Trigonal Pt3Ag2Cu from first principles

The starting structure is a calculated one from the Open Quantum Materials Database.

We optimised the atoms and lattice with plane-wave r2SCAN in our DFT code, keeping the symmetry. For comparison we relaxed it with the hybrid HSE06 (our DFT code), PBEsol (our DFT code) and the machine-learned potential PET-MAD-S 1.6.

Computing times, on virtual CPUs of a shared AMD EPYC server
Method | k-points | One run
r2SCAN (our DFT code) | 17×17×3 | 53 s on 1 CPU
r2SCAN (VASP) | 17×17×3 | not given
PBEsol (our DFT code) | 17×17×3 | 38 s on 1 CPU
OFR2 (VASP) | 17×17×3 | not given
r2SCAN+SOC (our DFT code) | 17×17×3 | 56 s on 2 CPUs
HSE06 (our DFT code) | 14×14×3 | 34 s on 8 CPUs
HSE12s (our DFT code) | 14×14×3 | 31 s on 8 CPUs
PET-MAD-S 1.6 | n/a | under 1 s on 1 CPU
One run is the wall time to compute the 6-atom cell from scratch, at fixed geometry with those k-points, plus any analysis of its bands, orbitals and charges, which differs between methods.

HSE06 tends to make a metal's bands too wide and its moments too large, so a GGA is often nearer to measurement. The density of states is a broadened average over interpolated bands, and can be 20% or more from the value at the Fermi level itself. The k-mesh alone can make changes of about 3% in the density of states, so its trend here is hardly resolved.

The crystal is trigonal (P-3m1). Its primitive cell in fractional coordinates:
a, b, c = 2.769, 2.769, 13.744 Å; α, β, γ = 90°, 90°, 120°
Cu 0 0 0.5
Ag 0.3333 0.6667 0.8262
Ag 0.6667 0.3333 0.1738
Pt 0 0 0
Pt 0.3333 0.6667 0.3486
Pt 0.6667 0.3333 0.6514

At 0 K, r2SCAN finds no imaginary vibration at the zone centre.

Property | r2SCAN | HSE06 | PBEsol | PET-MAD-S 1.6
Formation energy (eV/atom) | −0.118 | −0.138 | −0.084 | −0.090
Volume per atom (Å³) | 15.21 | 15.26 | 14.87 | 15.29
Bulk modulus (GPa) | n/a | 182 | 208 | 170
Density of states at E_F (states/eV per atom) | 0.39 | 0.31 | 0.42 | n/a
Shear modulus (GPa) | n/a | 63 | 69 | 54
Debye temperature from elasticity (K) | n/a | 271 | 281 | 251
Highest phonon at Γ (cm⁻¹) | 236 | 229 | 242 | 236

It has no band gap in r2SCAN, and the states at the Fermi level are mainly Pt d. It has none in HSE06 or HSE12s either.